Relaxed structures: HfNiSi4

In HfNiSi4, a fraction x of the Hf atoms was replaced by Mo. Every composition used one cell of 12 atoms with 2 of these sites, and the atoms and the lattice relaxed.

HfNiSi4 (C2/m), relaxed in PBEsol:
{"group": "C2/m", "cell": {"a": 6.349, "b": 3.674, "c": 8.11, "beta": 105.1}, "sites": [["Hf", "2d", 0, 0.5, 0.5], ["Ni", "2a", 0, 0, 0], ["Si", "4i", 0.0964, 0, 0.2897], ["Si", "4i", 0.1224, 0.5, 0.8677]]}

MoNiSi4 (C2/m), relaxed in PBEsol:
{"group": "C2/m", "cell": {"a": 6.393, "b": 3.694, "c": 7.529, "beta": 106.39}, "sites": [["Mo", "2d", 0, 0.5, 0.5], ["Ni", "2a", 0, 0, 0], ["Si", "4i", 0.1053, 0, 0.3156], ["Si", "4i", 0.1235, 0.5, 0.8706]]}
